Relaxed structures: ZrNb2CN2

Films of ZrNb2CN2 with (010) faces were cut to different thicknesses. Each has the bulk's composition, and bare surfaces. Indices refer to the conventional cell of the ordered crystal (Immm). The in-plane lattice was held at the bulk's, and all atoms relaxed.

ZrNb2CN2 (Immm), relaxed in r2SCAN (VASP):
{"group": "Immm", "cell": {"a": 3.195, "b": 4.518, "c": 9.503}, "sites": [["C", "2a", 0, 0, 0], ["N", "4i", 0, 0, 0.329], ["Nb", "4j", 0, 0.5, 0.3465], ["Zr", "2d", 0, 0.5, 0]]}

ZrNb2CN2 (Immm), relaxed in PBEsol (VASP):
{"group": "Immm", "cell": {"a": 3.163, "b": 4.481, "c": 9.435}, "sites": [["C", "2a", 0, 0, 0], ["N", "4i", 0, 0, 0.3291], ["Nb", "4j", 0, 0.5, 0.3425], ["Zr", "2d", 0, 0.5, 0]]}

The (010) surface of ZrNb2CN2 (Immm), 4.5 Å film, relaxed in r2SCAN (VASP):
12
Lattice="9.5023 0 0 0 3.1954 0 0 0 15.239" pbc="T T F"
C 4.751 1.602 6.388
Zr 0 0.004 6.53
N 1.605 1.602 6.466
N 7.898 1.602 6.466
Nb 3.276 0.004 6.654
Nb 6.226 0.004 6.654
Nb 1.475 1.602 8.585
Nb 8.027 1.602 8.585
Zr 4.751 1.602 8.709
N 3.147 0.004 8.773
N 6.356 0.004 8.773
C 0 0.004 8.851

The (010) surface of ZrNb2CN2 (Immm), 4.5 Å film, relaxed in PBEsol (VASP):
12
Lattice="9.4346 0 0 0 3.1629 0 0 0 15.239" pbc="T T F"
C 4.717 1.585 6.426
Zr 0 0.004 6.512
N 1.596 1.585 6.456
N 7.839 1.585 6.456
Nb 3.233 0.004 6.669
Nb 6.201 0.004 6.669
Nb 1.484 1.585 8.57
Nb 7.951 1.585 8.57
Zr 4.717 1.585 8.727
C 0 0.004 8.813
N 3.122 0.004 8.783
N 6.313 0.004 8.783

The (010) surface of ZrNb2CN2 (Immm), 6.7 Å film, relaxed in r2SCAN (VASP):
18
Lattice="9.5023 0 0 0 3.1954 0 0 0 17.4779" pbc="T T F"
N 1.585 1.603 6.426
C 4.751 1.603 6.361
N 7.918 1.603 6.426
Zr 0 0.005 6.552
Nb 3.254 0.005 6.686
Nb 6.248 0.005 6.686
C 0 0.005 8.739
N 3.133 0.005 8.739
N 6.369 0.005 8.739
Nb 1.503 1.603 8.739
Zr 4.751 1.603 8.739
Nb 7.999 1.603 8.739
Nb 3.254 0.005 10.792
Nb 6.248 0.005 10.792
Zr 0 0.005 10.925
N 1.585 1.603 11.052
C 4.751 1.603 11.117
N 7.918 1.603 11.052

The (010) surface of ZrNb2CN2 (Immm), 6.7 Å film, relaxed in PBEsol (VASP):
18
Lattice="9.4346 0 0 0 3.1629 0 0 0 17.4779" pbc="T T F"
N 1.594 1.587 6.423
C 4.717 1.587 6.386
N 7.841 1.587 6.423
Zr 0 0.005 6.568
Nb 3.181 0.005 6.702
Nb 6.254 0.005 6.702
C 0 0.005 8.739
N 3.125 0.005 8.739
N 6.31 0.005 8.739
Nb 1.552 1.587 8.739
Zr 4.717 1.587 8.739
Nb 7.883 1.587 8.739
Nb 3.181 0.005 10.776
Nb 6.254 0.005 10.776
Zr 0 0.005 10.909
N 1.594 1.587 11.055
C 4.717 1.587 11.092
N 7.841 1.587 11.055

The (010) surface of ZrNb2CN2 (Immm), 9.0 Å film, relaxed in r2SCAN (VASP):
24
Lattice="9.5023 0 0 0 3.1954 0 0 0 19.7169" pbc="T T F"
N 1.597 1.604 6.393
C 4.751 1.604 6.396
N 7.905 1.604 6.393
Zr 0 0.007 6.471
Nb 3.245 0.007 6.655
Nb 6.258 0.007 6.655
Nb 1.527 1.604 8.643
Nb 7.975 1.604 8.643
C 0 0.007 8.655
N 3.145 0.007 8.768
N 6.358 0.007 8.768
Zr 4.751 1.604 8.779
Zr 0 0.007 10.938
N 1.606 1.604 10.949
N 7.896 1.604 10.949
Nb 3.224 0.007 11.074
Nb 6.279 0.007 11.074
C 4.751 1.604 11.062
Nb 1.506 1.604 13.062
Nb 7.996 1.604 13.062
Zr 4.751 1.604 13.246
C 0 0.007 13.321
N 3.154 0.007 13.324
N 6.348 0.007 13.324

The (010) surface of ZrNb2CN2 (Immm), 9.0 Å film, relaxed in PBEsol (VASP):
24
Lattice="9.4346 0 0 0 3.1629 0 0 0 19.7169" pbc="T T F"
N 1.594 1.588 6.41
C 4.717 1.588 6.432
N 7.84 1.588 6.41
Zr 0 0.006 6.489
Nb 3.204 0.006 6.684
Nb 6.23 0.006 6.684
C 0 0.006 8.657
Nb 1.537 1.588 8.657
Nb 7.897 1.588 8.657
N 3.122 0.006 8.783
N 6.312 0.006 8.783
Zr 4.717 1.588 8.798
Zr 0 0.007 10.919
N 1.595 1.588 10.934
N 7.84 1.588 10.934
Nb 3.18 0.007 11.06
Nb 6.255 0.007 11.06
C 4.717 1.588 11.06
Nb 1.513 1.588 13.033
Nb 7.922 1.588 13.033
Zr 4.717 1.588 13.228
C 0 0.007 13.285
N 3.123 0.007 13.307
N 6.312 0.007 13.307
